Ga2BP3 (P3m1)

Ga2BP3 was built from Ga2AlP3 (P3m1; itself made from GaP by substitution) by replacing Al by B.

How was it computed?
We optimised the atoms and lattice with plane-wave PBEsol in VASP, keeping the symmetry. We then ran G0W0@PBE (VASP) on the result. For comparison we relaxed it with the machine-learned potential PET-OMAD-S.

Computing times, on virtual CPUs of a shared server
Method | k-points | One run
PBEsol (VASP) | 7×7×3 | not given
r2SCAN (GPAW) | 7×7×3 | 49 s on 2 CPUs
HSE06 (VASP) | 4×4×2 | not given
G0W0@PBE (VASP) | 3×3×1 | not given
PET-OMAD-S | n/a | under 1 s on 1 CPU
One run is the wall time to compute the 6-atom cell from scratch, at fixed geometry with those k-points, plus any analysis of its bands, orbitals and charges, which differs between methods.

The G0W0@PBE k-mesh misses a band edge, which was reached by a step of 0.34 eV along the PBEsol bands. The formation energy's elemental references include orthorhombic P. The thermal expansion is from quasi-harmonic theory to first order, for the perfect crystal. Against 85 measured crystals, PBEsol's mean coefficient was typically 8% off in insulators and 12% in metals, mostly too low, and one time in ten a quarter off or more. The phonons were computed in supercells, with k-meshes of their own. The learned potential's expansion is only a rough guide: typically 10% off PBEsol's, and at times a third or more.

Where are the atoms?
The crystal is trigonal (P3m1). Its primitive cell in POSCAR format:
Ga2BP3
1.0
3.6308 0 0
-1.8154 3.1444 0
0 0 9.0144
B P Ga
1 3 2
Direct
0 0 0.9945
0 0 0.7774
0.6667 0.3333 0.4199
0.3333 0.6667 0.0603
0.6667 0.3333 0.6777
0.3333 0.6667 0.3203

What does the calculation predict?
Method | Band gap (eV) | Formation energy (eV/atom) | Volume per atom (Å³) | Mean linear thermal expansion coefficient at 300 K (10⁻⁶/K)
PBEsol | 0.76 | −0.193 | 17.15 | 4.89
G0W0@PBE | 1.54 | n/a | n/a | n/a
PET-OMAD-S | n/a | −0.205 | 17.07 | 4.20

In PBEsol the gap is indirect; the valence edge is mainly P p. G0W0@LDA in the program ABINIT has no result, as it failed a test of convergence.

What is known of its stability?
At 0 K, PBEsol finds no imaginary vibration at the zone centre.